Sm2Fe15Ga2 (R-3m)

The starting structure is Materials Project mp-1188910.

Method
VASP relaxed the atoms and the lattice in PBE, with PBE PAW potentials (Fe_pv, Ga_d, Sm_3), a 520 eV cutoff, Gaussian smearing of 0.1 eV and 4×4×4 k-points along the computed cell's own vectors. The spins are collinear and spin–orbit coupling is left out, so no moment has an orbital part. An atom's moment is the part within a sphere round it, so the atoms' moments needn't add up to the cell's. In a test, such moments on V to Ni lay typically 0.2 to 0.4 μB from measured ordered moments.

Computing times, on virtual CPUs of a shared server
Method | k-points | Work | Runs | Total CPU time
PBE (VASP) | 4×4×4 | 1 cell of 19 atoms, relaxed | 2 | 65 min
A total includes any relaxation, mostly from another method's geometry, and further runs for band edges, spin states, other properties or references, whose cells and meshes can differ.

The 4f electrons of Sm are frozen in the core, as in Sm³⁺, so no computed moment includes theirs. By Hund's rules the free ion has 0.71 μB, from spin and orbit together, and a crystal's field can lower that. The PBE formation energy is against the pure elements, each relaxed by the same method, and has no fitted corrections. In a test on known compounds, such values lay typically 0.05 eV per atom from measured enthalpies, and over 0.18 in one case of ten. It doesn't show whether the crystal is stable against other compounds.

Results
Net spin moment of the 19-atom cell, without the 4f electrons of Sm: PBE gives 28.65 μB
Formation energy: PBE gives −0.025 eV/atom
Volume: PBE gives 13.57 Å³ per atom

In PBE the state given has parallel spins, and no gap or one of under 0.1 eV. Its spins started with sizes of 3 μB on Fe. The crystal was relaxed from a start with parallel spins. No other order was tried, so the true one is left open. The relaxation kept the symmetry of the atoms and their starting spins. Any distortions of under 0.02 Å were then averaged out.

Structure
The crystal is trigonal, R-3m (No. 166, hexagonal axes), with a = 8.444 Å, c = 12.530 Å. These and the sites are of the conventional cell, and the computed one has 19 atoms.

Element | Site | Position | Spin moment in PBE, without the 4f electrons of Sm (μB)
Fe | 9d | 0, 1/2, 1/2 | 1.75
Fe | 18f | 0, 0.2998, 0 | 2.23
Fe | 18h | 0.5002, 0.0005, 0.1597 | 1.95
Ga | 6c | 0, 0, 0.1020 | −0.12
Sm | 6c | 0, 0, 0.3464 | −0.27

Experiment
The measured lattice constant a is 8.619 Å (quoted by Bessais, 2021), while PBE gives 8.444 Å. The measured lattice constant c is 12.54 Å (quoted by Bessais, 2021), while PBE gives 12.530 Å.